Relaxed structures from a DFT study of Ga on Sc's site in Sc2O3 (Ia-3)

They can include metastable forms and reference structures, such as a clean host or a free molecule. Learned potentials proposed many of the starting structures, and made any amorphous part.

A periodic cell (GaO48Sc31, charge -1, net moment 1 μB), relaxed in HSE06:
80
Lattice="0 0 -9.8336 0 9.8336 0 9.8336 0 0" pbc="T T T"
Sc 7.406 2.086 -9.822
O 3.542 1.288 -8.891
O 6.303 3.624 -8.897
O 1.396 6.218 -8.894
O 8.486 8.562 -8.943
O 8.946 1.348 -8.567
O 0.949 3.54 -8.54
O 5.856 6.296 -8.544
O 3.967 8.443 -8.544
O 1.271 8.941 -8.486
O 6.223 0.937 -8.441
O 3.629 3.974 -8.441
O 8.543 5.869 -8.447
Sc 4.923 2.454 -7.733
Sc 0.015 7.402 -7.744
Sc 2.107 4.922 -7.375
Sc 7.03 4.911 -7.384
Sc 2.799 9.825 -7.384
Sc 7.748 9.819 -7.403
Sc -0.001 2.447 -7.039
Sc 4.925 7.383 -7.029
O 1.294 0.942 -6.296
O 8.545 3.98 -6.298
O 3.631 5.858 -6.303
O 6.212 8.894 -6.301
O 3.978 1.387 -6.21
O 5.86 3.527 -6.209
O 0.939 6.3 -6.207
O 8.896 8.437 -6.219
O 8.447 1.291 -5.872
O 1.394 3.624 -5.86
O 6.306 6.206 -5.858
O 3.539 8.538 -5.853
Sc 2.46 2.099 -4.916
Sc 7.386 2.805 -4.913
Sc 0.003 4.915 -4.918
Sc 4.919 4.913 -4.917
Sc 2.451 7.027 -4.92
Sc 7.378 7.729 -4.92
Sc 0.003 9.831 -4.918
Sc 4.919 9.83 -4.917
O 6.299 1.29 -3.981
O 3.53 3.623 -3.978
O 8.445 6.204 -3.974
O 1.389 8.54 -3.963
O 0.943 1.392 -3.615
O 8.9 3.531 -3.626
O 3.978 6.302 -3.628
O 5.863 8.442 -3.624
O 3.627 0.935 -3.534
O 6.208 3.972 -3.531
O 1.293 5.849 -3.535
O 8.544 8.887 -3.54
Sc 4.912 2.449 -2.808
Sc 0.006 7.382 -2.794
Sc 2.811 4.919 -2.451
Sc 7.73 4.908 -2.459
Sc 2.091 0.01 -2.431
Sc 7.042 0.004 -2.449
Sc 9.824 2.428 -2.089
Sc 4.914 7.375 -2.104
O 8.568 0.891 -1.35
O 1.296 3.96 -1.39
O 6.209 5.856 -1.392
O 3.618 8.894 -1.392
O 5.871 1.389 -1.293
O 3.983 3.533 -1.292
O 8.889 6.288 -1.294
O 0.895 8.481 -1.269
O 1.354 1.267 -0.89
O 8.442 3.613 -0.94
O 3.535 6.207 -0.938
O 6.295 8.54 -0.946
Sc 4.92 0 -0.001
Sc 2.453 2.796 -0.002
Sc 0.004 4.913 0
Sc 4.917 4.914 -0.001
Sc 7.387 7.037 0.001
Sc 2.433 7.742 -0.014
Ga 0.004 9.832 0

A periodic cell (GaO48Sc31, charge -2), relaxed in HSE06:
80
Lattice="0 0 -9.8336 0 9.8336 0 9.8336 0 0" pbc="T T T"
Sc 7.38 7.015 -9.806
Sc 2.481 7.687 -9.806
Sc 4.933 9.83 -9.829
O 3.508 1.278 -8.893
O 6.29 3.619 -8.902
O 1.404 6.159 -8.889
O 0.95 3.497 -8.559
O 8.19 8.379 -8.592
O 8.757 1.473 -8.506
O 3.628 3.964 -8.457
O 8.55 5.778 -8.451
O 5.844 6.267 -8.534
O 4.039 8.444 -8.53
O 6.171 0.949 -8.44
O 1.351 8.735 -8.342
Sc 4.903 2.442 -7.737
Sc 9.804 7.38 -7.698
Sc 7.695 0.027 -7.361
Sc 2.104 4.894 -7.394
Sc 7.021 4.894 -7.388
Sc 2.794 9.799 -7.397
Sc 9.808 2.437 -7.054
Sc 4.946 7.378 -7.016
O 1.285 0.942 -6.338
O 8.533 3.971 -6.299
O 3.635 5.844 -6.317
O 6.205 8.899 -6.268
O 3.972 1.379 -6.215
O 5.852 3.52 -6.207
O 0.939 6.279 -6.217
O 8.918 8.445 -6.132
O 1.386 3.617 -5.873
O 6.321 6.204 -5.853
O 3.547 8.525 -5.862
O 8.45 1.304 -5.812
Sc 0.004 0.005 -4.911
Sc 2.449 2.096 -4.939
Sc 7.385 2.817 -4.898
Sc 0.003 4.912 -4.934
Sc 4.923 4.917 -4.92
Sc 2.455 7.012 -4.943
Sc 7.395 7.738 -4.899
Sc 4.909 9.829 -4.921
O 1.39 8.542 -4.065
O 6.274 1.301 -4
O 3.527 3.628 -3.991
O 8.452 6.206 -3.986
O 0.951 1.395 -3.677
O 3.626 0.931 -3.554
O 8.907 3.565 -3.639
O 1.309 5.833 -3.574
O 3.989 6.313 -3.63
O 5.859 8.446 -3.627
O 6.211 3.981 -3.523
O 8.552 8.894 -3.498
Sc 4.899 2.448 -2.822
Sc 0.04 7.37 -2.82
Sc 7.024 0.031 -2.464
Sc 2.825 4.941 -2.456
Sc 2.144 9.791 -2.453
Sc 7.747 4.934 -2.449
Sc 0.039 2.472 -2.146
Sc 4.944 7.389 -2.095
O 8.383 1.247 -1.653
O 1.272 8.16 -1.472
O 1.312 4.032 -1.392
O 6.217 5.851 -1.391
O 3.716 8.915 -1.387
O 5.785 1.386 -1.292
O 3.982 3.54 -1.31
O 8.901 6.337 -1.291
O 1.504 1.346 -1.103
O 8.455 3.704 -0.924
O 3.579 6.198 -0.934
O 6.348 8.546 -0.941
Ga 9.672 9.686 -0.144
Sc 7.389 2.139 -0.041
Sc 2.447 2.785 -0.038
Sc 0.014 4.926 -0.006
Sc 4.923 4.903 -0.006

A periodic cell (GaO48Sc31, charge +1, net moment 1 μB), relaxed in HSE06:
80
Lattice="0 0 -9.8336 0 9.8336 0 9.8336 0 0" pbc="T T T"
Sc 4.92 0.013 -9.826
Ga 9.788 0.052 -9.751
Sc 7.38 2.096 -9.821
Sc 2.462 2.787 -9.811
Sc 0.02 4.904 -9.819
Sc 4.93 4.911 -9.832
Sc 7.378 7.051 -9.827
Sc 2.507 7.721 -9.767
O 3.543 1.291 -8.89
O 6.317 3.628 -8.887
O 1.399 6.224 -8.885
O 8.486 8.585 -8.938
O 8.943 1.369 -8.549
O 0.952 3.54 -8.54
O 8.551 5.882 -8.458
O 5.864 6.319 -8.544
O 3.971 8.448 -8.527
O 1.268 8.956 -8.501
O 6.223 0.941 -8.446
O 3.629 3.973 -8.448
Sc 4.928 2.467 -7.721
Sc 0.009 7.393 -7.742
Sc 2.801 0.017 -7.373
Sc 7.747 0 -7.378
Sc 2.119 4.925 -7.368
Sc 7.033 4.928 -7.377
Sc 0.018 2.459 -7.025
Sc 4.921 7.373 -7.012
O 1.299 0.943 -6.288
O 8.554 3.976 -6.314
O 3.631 5.863 -6.294
O 6.213 8.898 -6.31
O 3.981 1.394 -6.205
O 5.866 3.537 -6.206
O 0.947 6.32 -6.204
O 8.902 8.454 -6.218
O 8.455 1.296 -5.868
O 1.401 3.633 -5.862
O 6.307 6.214 -5.857
O 3.519 8.552 -5.847
Sc 4.936 0.005 -4.927
Sc 9.828 0.02 -4.921
Sc 2.472 2.13 -4.929
Sc 7.381 2.812 -4.925
Sc 0.01 4.902 -4.929
Sc 4.925 4.92 -4.916
Sc 2.474 7.019 -4.907
Sc 7.362 7.739 -4.93
O 6.318 1.293 -3.969
O 3.547 3.626 -3.971
O 8.437 6.199 -3.983
O 1.397 8.552 -3.893
O 0.955 1.408 -3.619
O 8.899 3.514 -3.621
O 3.977 6.296 -3.615
O 5.854 8.451 -3.62
O 8.537 8.9 -3.556
O 3.64 0.957 -3.524
O 6.224 3.985 -3.525
O 1.291 5.847 -3.532
Sc 9.793 7.349 -2.906
Sc 4.945 2.475 -2.805
Sc 2.161 0.074 -2.52
Sc 2.814 4.899 -2.453
Sc 7.728 4.901 -2.472
Sc 7.031 9.827 -2.443
Sc 9.815 2.434 -2.085
Sc 4.912 7.366 -2.104
O 1.298 3.914 -1.383
O 6.244 5.868 -1.387
O 3.542 8.879 -1.376
O 8.565 0.884 -1.319
O 5.871 1.388 -1.286
O 3.978 3.515 -1.283
O 8.972 6.37 -1.285
O 0.732 8.402 -1.177
O 1.334 1.159 -0.893
O 8.45 3.636 -0.94
O 3.537 6.204 -0.931
O 6.268 8.545 -0.934

A periodic cell (GaO48Sc31, charge +2), relaxed in DD-RSH-CAM:
80
Lattice="0 0 -9.8336 0 9.8336 0 9.8336 0 0" pbc="T T T"
Sc 4.944 0.026 -9.82
Sc 7.35 2.134 -9.765
Sc 2.489 2.816 -9.795
Sc 0.028 4.906 -9.819
Sc 4.968 4.889 -9.83
Sc 7.4 7.059 -9.827
Sc 2.686 7.621 -9.654
Ga 0.121 0.103 -9.554
O 3.572 1.292 -8.877
O 6.342 3.602 -8.871
O 1.412 6.21 -8.878
O 8.504 8.574 -8.869
O 8.953 1.357 -8.606
O 1.346 8.901 -8.607
O 0.959 3.545 -8.522
O 8.556 5.866 -8.463
O 5.879 6.295 -8.533
O 4.048 8.455 -8.488
O 6.229 0.943 -8.445
O 3.655 3.974 -8.427
Sc 4.926 2.464 -7.693
Sc 9.832 7.355 -7.743
Sc 2.838 0.03 -7.351
Sc 7.045 4.92 -7.36
Sc 7.732 9.801 -7.365
Sc 2.127 4.908 -7.341
Sc 0.028 2.476 -7.013
Sc 4.937 7.339 -6.981
O 1.3 0.918 -6.317
O 8.557 3.966 -6.302
O 3.621 5.862 -6.266
O 6.212 8.875 -6.301
O 3.975 1.376 -6.199
O 5.878 3.527 -6.199
O 0.955 6.307 -6.201
O 8.923 8.445 -6.235
O 8.47 1.291 -5.892
O 6.3 6.183 -5.861
O 1.395 3.61 -5.85
O 3.499 8.542 -5.845
Sc 7.356 7.711 -4.974
Sc 9.822 0.004 -4.928
Sc 2.48 2.118 -4.916
Sc 7.39 2.797 -4.922
Sc 0.018 4.91 -4.914
Sc 4.922 4.899 -4.907
Sc 2.448 7.023 -4.87
Sc 4.901 9.818 -4.918
O 6.291 1.271 -3.99
O 3.552 3.605 -3.957
O 8.433 6.202 -3.972
O 1.352 8.539 -3.801
O 8.446 8.868 -3.682
O 0.982 1.417 -3.628
O 8.913 3.528 -3.619
O 3.965 6.274 -3.599
O 5.808 8.417 -3.633
O 3.629 0.935 -3.487
O 6.236 3.958 -3.526
O 1.272 5.867 -3.512
Sc 9.679 7.377 -2.888
Sc 4.954 2.464 -2.803
Sc 2.105 0.105 -2.459
Sc 2.821 4.901 -2.459
Sc 7.738 4.881 -2.457
Sc 6.961 9.749 -2.545
Sc 0.086 2.504 -2.12
Sc 4.905 7.33 -2.102
O 8.765 0.633 -1.639
O 9.619 9.303 -1.477
O 1.326 3.966 -1.371
O 6.258 5.858 -1.376
O 5.997 1.37 -1.298
O 4.006 3.5 -1.281
O 8.96 6.322 -1.289
O 3.432 8.824 -1.31
O 8.486 3.52 -0.961
O 6.238 8.528 -0.957
O 3.587 6.166 -0.91
O 1.358 1.295 -0.83

A periodic cell (GaO48Sc31), relaxed in DD-RSH-CAM:
80
Lattice="0 0 -9.8336 0 9.8336 0 9.8336 0 0" pbc="T T T"
Ga 0.002 0.001 -9.828
Sc 4.92 0.001 -9.826
Sc 7.393 2.075 -9.819
Sc 2.45 2.806 -9.811
Sc 0.005 4.917 -9.83
Sc 4.916 4.916 -9.83
O 8.503 8.568 -8.954
O 3.551 1.299 -8.889
O 6.313 3.622 -8.884
O 1.384 6.231 -8.889
O 8.957 1.334 -8.561
O 0.942 3.554 -8.527
O 8.542 5.878 -8.453
O 5.863 6.308 -8.541
O 3.959 8.452 -8.536
O 1.266 8.959 -8.498
O 6.234 0.938 -8.443
O 3.627 3.979 -8.438
Sc 0.01 7.394 -7.753
Sc 4.926 2.46 -7.725
Sc 2.806 0.013 -7.383
Sc 2.109 4.927 -7.365
Sc 7.027 4.928 -7.371
Sc 7.76 9.822 -7.387
Sc 0.018 2.447 -7.025
Sc 4.913 7.378 -7.02
O 1.302 0.938 -6.28
O 8.547 3.973 -6.306
O 3.624 5.864 -6.289
O 6.216 8.891 -6.304
O 3.979 1.386 -6.206
O 5.862 3.54 -6.21
O 0.944 6.312 -6.208
O 8.898 8.448 -6.223
O 8.457 1.294 -5.873
O 1.39 3.625 -5.851
O 6.296 6.212 -5.855
O 3.526 8.543 -5.857
Sc 0.002 0.001 -4.913
Sc 4.917 0 -4.912
Sc 2.465 2.104 -4.907
Sc 7.379 2.81 -4.922
Sc 0.002 4.916 -4.913
Sc 4.917 4.917 -4.909
Sc 2.459 7.025 -4.901
Sc 7.371 7.727 -4.919
O 6.31 1.291 -3.966
O 3.537 3.62 -3.969
O 8.45 6.209 -3.97
O 1.378 8.54 -3.949
O 0.941 1.383 -3.598
O 8.894 3.522 -3.615
O 3.974 6.296 -3.615
O 5.859 8.448 -3.617
O 3.619 0.943 -3.518
O 6.214 3.969 -3.535
O 1.291 5.86 -3.519
O 8.537 8.893 -3.545
Sc 4.923 2.458 -2.805
Sc 9.822 7.385 -2.793
Sc 2.814 4.909 -2.45
Sc 7.727 4.906 -2.459
Sc 2.079 0.009 -2.435
Sc 7.033 9.821 -2.441
Sc 9.827 2.44 -2.07
Sc 4.91 7.372 -2.099
O 1.297 3.955 -1.375
O 6.211 5.855 -1.382
O 3.606 8.898 -1.376
O 8.57 0.877 -1.326
O 5.877 1.381 -1.289
O 3.974 3.522 -1.283
O 8.892 6.279 -1.294
O 0.876 8.504 -1.26
O 1.336 1.267 -0.87
O 8.452 3.603 -0.932
O 3.525 6.215 -0.937
O 6.284 8.536 -0.935
Sc 7.386 7.033 -0.011
Sc 2.443 7.757 -0.005

A periodic cell (GaO48Sc31, charge -1, net moment 1 μB), relaxed in DD-RSH-CAM:
80
Lattice="0 0 -9.8336 0 9.8336 0 9.8336 0 0" pbc="T T T"
Sc 7.409 2.089 -9.822
Sc 7.386 7.043 -9.83
O 3.546 1.29 -8.885
O 6.296 3.621 -8.896
O 1.387 6.221 -8.89
O 8.491 8.56 -8.939
O 8.942 1.343 -8.565
O 0.955 3.545 -8.538
O 8.542 5.872 -8.452
O 5.857 6.288 -8.542
O 3.965 8.447 -8.543
O 1.272 8.937 -8.491
O 6.225 0.941 -8.449
O 3.626 3.971 -8.446
Sc 4.924 2.454 -7.731
Sc 0.015 7.406 -7.741
Sc 2.109 4.923 -7.375
Sc 7.034 4.909 -7.385
Sc 2.794 9.822 -7.383
Sc 7.746 9.82 -7.407
Sc 9.83 2.449 -7.044
Sc 4.927 7.384 -7.033
O 1.296 0.947 -6.292
O 8.542 3.978 -6.29
O 3.629 5.862 -6.297
O 6.215 8.894 -6.295
O 3.974 1.381 -6.213
O 5.863 3.532 -6.211
O 0.939 6.293 -6.21
O 8.892 8.445 -6.221
O 8.453 1.293 -5.875
O 1.388 3.621 -5.863
O 6.301 6.207 -5.861
O 3.548 8.535 -5.855
Sc 2.46 2.1 -4.915
Sc 7.387 2.801 -4.911
Sc 0.003 4.915 -4.918
Sc 4.919 4.913 -4.917
Sc 2.45 7.031 -4.922
Sc 7.379 7.727 -4.921
Sc 0.003 9.831 -4.919
Sc 4.919 9.83 -4.917
O 6.29 1.293 -3.979
O 3.534 3.622 -3.975
O 8.452 6.207 -3.97
O 1.384 8.538 -3.959
O 0.947 1.384 -3.613
O 8.9 3.537 -3.624
O 3.975 6.296 -3.626
O 5.866 8.448 -3.621
O 3.624 0.935 -3.541
O 6.21 3.968 -3.536
O 1.295 5.851 -3.544
O 8.543 8.881 -3.544
Sc 4.91 2.447 -2.804
Sc 0.009 7.381 -2.789
Sc 7.727 4.906 -2.459
Sc 2.094 0.009 -2.427
Sc 7.047 0.008 -2.45
Sc 2.807 4.921 -2.449
Sc 9.825 2.424 -2.092
Sc 4.912 7.375 -2.106
O 1.297 3.957 -1.385
O 6.212 5.859 -1.386
O 3.615 8.89 -1.384
O 8.566 0.895 -1.345
O 5.873 1.384 -1.295
O 3.982 3.541 -1.294
O 8.884 6.283 -1.295
O 0.898 8.486 -1.27
O 6.291 8.539 -0.951
O 1.349 1.268 -0.894
O 8.451 3.61 -0.944
O 3.542 6.21 -0.939
Sc 4.92 0 -0.001
Sc 2.454 2.791 -0.005
Sc 0.004 4.913 0
Sc 4.917 4.914 -0.001
Sc 2.429 7.739 -0.013
Ga 0.004 9.832 0

A periodic cell (GaO48Sc31, charge -2), relaxed in DD-RSH-CAM:
80
Lattice="0 0 -9.8336 0 9.8336 0 9.8336 0 0" pbc="T T T"
Sc 7.381 7.018 -9.805
Sc 2.48 7.683 -9.808
Sc 4.931 9.83 -9.83
O 3.512 1.282 -8.891
O 6.283 3.618 -8.9
O 1.398 6.158 -8.888
O 0.952 3.501 -8.557
O 8.191 8.374 -8.583
O 8.748 1.474 -8.501
O 3.626 3.962 -8.463
O 8.547 5.779 -8.457
O 5.847 6.263 -8.531
O 4.037 8.448 -8.527
O 6.17 0.95 -8.446
O 1.357 8.725 -8.339
Sc 4.903 2.442 -7.736
Sc 9.804 7.378 -7.694
Sc 7.69 0.025 -7.361
Sc 2.105 4.893 -7.395
Sc 7.022 4.894 -7.388
Sc 2.794 9.797 -7.396
Sc 9.807 2.437 -7.054
Sc 4.945 7.377 -7.017
O 1.288 0.945 -6.333
O 8.531 3.97 -6.293
O 3.631 5.845 -6.311
O 6.207 8.896 -6.262
O 3.969 1.373 -6.218
O 5.854 3.526 -6.211
O 0.941 6.272 -6.219
O 8.915 8.451 -6.133
O 1.38 3.614 -5.875
O 6.315 6.207 -5.855
O 3.553 8.523 -5.863
O 8.455 1.306 -5.814
Sc 0.004 0.003 -4.912
Sc 2.449 2.096 -4.939
Sc 7.385 2.816 -4.898
Sc 0.004 4.912 -4.932
Sc 4.923 4.916 -4.92
Sc 2.456 7.013 -4.943
Sc 7.395 7.738 -4.898
Sc 4.911 9.829 -4.921
O 1.384 8.539 -4.064
O 6.269 1.304 -3.997
O 3.533 3.624 -3.989
O 8.459 6.21 -3.983
O 0.952 1.389 -3.678
O 3.624 0.933 -3.561
O 8.905 3.571 -3.637
O 1.312 5.835 -3.579
O 3.987 6.307 -3.626
O 5.862 8.452 -3.624
O 6.214 3.98 -3.529
O 8.55 8.893 -3.505
Sc 4.9 2.448 -2.821
Sc 0.041 7.37 -2.816
Sc 7.028 0.032 -2.464
Sc 2.823 4.94 -2.457
Sc 2.148 9.791 -2.454
Sc 7.747 4.936 -2.448
Sc 0.037 2.472 -2.15
Sc 4.945 7.39 -2.096
O 8.377 1.256 -1.651
O 1.282 8.16 -1.479
O 1.314 4.03 -1.388
O 6.221 5.854 -1.385
O 3.715 8.912 -1.382
O 5.786 1.38 -1.294
O 3.981 3.547 -1.312
O 8.899 6.33 -1.293
O 1.506 1.352 -1.113
O 8.46 3.703 -0.927
O 3.585 6.2 -0.937
O 6.341 8.544 -0.942
Ga 9.672 9.691 -0.138
Sc 7.387 2.144 -0.042
Sc 2.448 2.785 -0.04
Sc 0.012 4.924 -0.006
Sc 4.924 4.906 -0.006

A periodic cell (GaO48Sc31, charge +1, net moment 1 μB), relaxed in DD-RSH-CAM:
80
Lattice="0 0 -9.8336 0 9.8336 0 9.8336 0 0" pbc="T T T"
Sc 4.921 0.015 -9.827
Sc 7.383 2.094 -9.824
Sc 2.46 2.787 -9.813
Sc 0.008 4.91 -9.831
Sc 4.931 4.915 -9.83
Sc 2.514 7.724 -9.763
Ga 9.795 0.07 -9.746
O 3.548 1.296 -8.885
O 6.314 3.624 -8.886
O 1.392 6.232 -8.888
O 8.504 8.59 -8.945
O 8.951 1.357 -8.551
O 6.229 0.944 -8.451
O 0.953 3.545 -8.54
O 3.623 3.971 -8.454
O 8.551 5.893 -8.463
O 5.869 6.313 -8.538
O 3.968 8.453 -8.523
O 1.272 8.966 -8.506
Sc 4.93 2.47 -7.723
Sc 0.015 7.403 -7.741
Sc 2.8 0.02 -7.37
Sc 2.117 4.93 -7.374
Sc 7.037 4.93 -7.38
Sc 7.75 9.831 -7.379
Sc 0.019 2.458 -7.028
Sc 4.921 7.373 -7.012
O 1.304 0.948 -6.283
O 8.554 3.969 -6.311
O 3.625 5.868 -6.289
O 6.22 8.896 -6.304
O 3.979 1.392 -6.21
O 5.87 3.544 -6.212
O 0.95 6.317 -6.209
O 8.9 8.461 -6.22
O 8.463 1.297 -5.869
O 1.396 3.63 -5.871
O 6.301 6.22 -5.863
O 3.525 8.553 -5.846
Sc -0.001 0.016 -4.915
Sc 4.94 0.006 -4.926
Sc 2.472 2.136 -4.931
Sc 7.382 2.811 -4.925
Sc 0.01 4.902 -4.931
Sc 4.926 4.922 -4.915
Sc 2.469 7.026 -4.906
Sc 7.363 7.736 -4.929
O 6.316 1.297 -3.965
O 3.551 3.625 -3.972
O 8.443 6.2 -3.987
O 1.394 8.55 -3.861
O 0.965 1.407 -3.615
O 8.893 3.518 -3.618
O 3.969 6.294 -3.612
O 5.854 8.453 -3.619
O 8.532 8.89 -3.557
O 3.644 0.966 -3.531
O 6.226 3.979 -3.531
O 1.292 5.847 -3.539
Sc 9.78 7.327 -2.894
Sc 4.947 2.48 -2.802
Sc 2.177 0.092 -2.519
Sc 2.813 4.897 -2.454
Sc 7.728 4.901 -2.463
Sc 7.031 9.822 -2.443
Sc 9.818 2.434 -2.083
Sc 4.909 7.366 -2.104
O 1.302 3.916 -1.376
O 6.234 5.869 -1.385
O 3.535 8.877 -1.367
O 8.562 0.883 -1.312
O 5.875 1.383 -1.29
O 3.976 3.523 -1.285
O 8.937 6.327 -1.301
O 0.717 8.364 -1.16
O 1.325 1.165 -0.897
O 8.451 3.619 -0.944
O 3.539 6.208 -0.93
O 6.263 8.54 -0.938
Sc 7.382 7.047 -0.006
